Relaxed structures: Mg2Cd3ZnTe6

In Mg2Cd3ZnTe6, one Cd atom in 6 (site 1 of 2) was replaced by Ga, In or Bi. All runs used one cell of 24 atoms, in which the atoms and the lattice relaxed.

Mg2Cd3ZnTe6 (P2), relaxed in PBE (VASP):
{"group": "P2", "cell": {"a": 6.542, "b": 6.519, "c": 10.243, "beta": 108.6}, "sites": [["Cd", "1c", 0.5, 0, 0], ["Cd", "2e", 0.1644, 0, 0.3287], ["Mg", "2e", 0.3343, 0.4999, 0.6687], ["Te", "1b", 0, 0.2538, 0.5], ["Te", "1d", 0.5, 0.7462, 0.5], ["Te", "2e", 0.1622, 0.7354, 0.8397], ["Te", "2e", 0.3224, 0.2647, 0.1602], ["Zn", "1a", 0, 0.5001, 0]]}

Ga substituting for Cd (site 1 of 2) in Mg2Cd3ZnTe6 (P2), 1 in 6, relaxed in PBE (VASP):
24
Lattice="6.5418 -0.0006 6.5292 -6.5395 0 6.5269 3.2708 -9.6983 0.0011" pbc="T T T"
Te 1.691 -8.124 1.718
Te 1.588 -1.556 1.725
Mg -0.003 -6.478 3.27
Mg 3.28 -3.217 3.261
Zn -0.002 -0.001 3.259
Te -1.706 -8.113 4.826
Te 4.851 -8.147 4.799
Te -1.599 -1.55 4.791
Te 4.967 -1.558 4.796
Te 1.64 -4.847 4.867
Cd 0.001 -9.69 6.529
Cd 3.271 -6.509 6.523
Cd -0.004 -3.181 6.517
Cd 6.541 -3.192 6.531
Cd 3.277 -0.001 6.521
Ga -3.266 -6.503 6.554
Te -1.626 -4.872 8.175
Te 4.901 -4.85 8.187
Te 1.587 -1.553 8.245
Te 1.693 -8.143 8.256
Mg 0.007 -6.497 9.8
Mg 3.257 -3.219 9.791
Zn 0.009 0 9.79
Te 1.651 -4.884 11.429

In substituting for Cd (site 1 of 2) in Mg2Cd3ZnTe6 (P2), 1 in 6, relaxed in PBE (VASP):
24
Lattice="6.5648 0.0039 6.5607 -6.573 -0.0005 6.5689 3.2811 -9.7522 -0.0046" pbc="T T T"
Te 1.585 -1.549 1.734
Te 1.611 -8.241 1.807
Mg -0.009 -6.47 3.279
Mg 3.276 -3.196 3.296
Zn -0.001 -0.023 3.311
Te -1.631 -8.238 4.756
Te 4.861 -8.183 4.818
Te -1.595 -1.585 4.834
Te 4.978 -1.538 4.823
Te 1.654 -4.872 4.889
Cd 0.012 -3.213 6.545
Cd 3.255 -0.01 6.546
In -3.275 -6.597 6.588
Cd 3.282 -6.543 6.558
Cd 6.546 -3.179 6.571
Cd -3.262 -0.018 6.578
Te 4.908 -4.858 8.219
Te 1.688 -8.178 8.294
Te -1.606 -4.828 8.282
Te 1.574 -1.567 8.277
Mg 3.272 -3.21 9.826
Zn -0.014 -0.012 9.812
Mg 0 -6.535 9.858
Te 1.607 -4.837 11.445

Bi substituting for Cd (site 1 of 2) in Mg2Cd3ZnTe6 (P2), 1 in 6, spin-polarized, relaxed in PBE (VASP):
24
Lattice="6.5418 -0.0461 6.5911 -6.5584 -0.0201 6.6077 3.2946 -9.8279 0.0454" pbc="T T T"
Te 1.625 -1.57 1.801
Te 1.626 -8.422 2.018
Mg 3.317 -3.277 3.326
Mg 0.043 -6.505 3.367
Zn 0.086 -0.073 3.448
Te -1.517 -8.396 4.812
Te 4.922 -8.227 4.929
Te -1.545 -1.626 4.929
Te 4.965 -1.547 4.861
Te 1.691 -4.916 4.983
Bi -3.638 -6.88 6.325
Cd 6.554 -9.849 6.643
Cd 6.517 -3.17 6.645
Cd 3.294 -6.614 6.655
Cd -0.034 -3.353 6.663
Cd -3.194 -0.056 6.697
Te -1.727 -5 8.261
Te 4.963 -4.935 8.3
Te 1.572 -1.626 8.287
Te 1.74 -8.25 8.433
Mg 3.333 -3.2 9.829
Mg -0.045 -6.577 9.881
Zn 0.009 -0.09 9.858
Te 1.491 -4.708 11.337
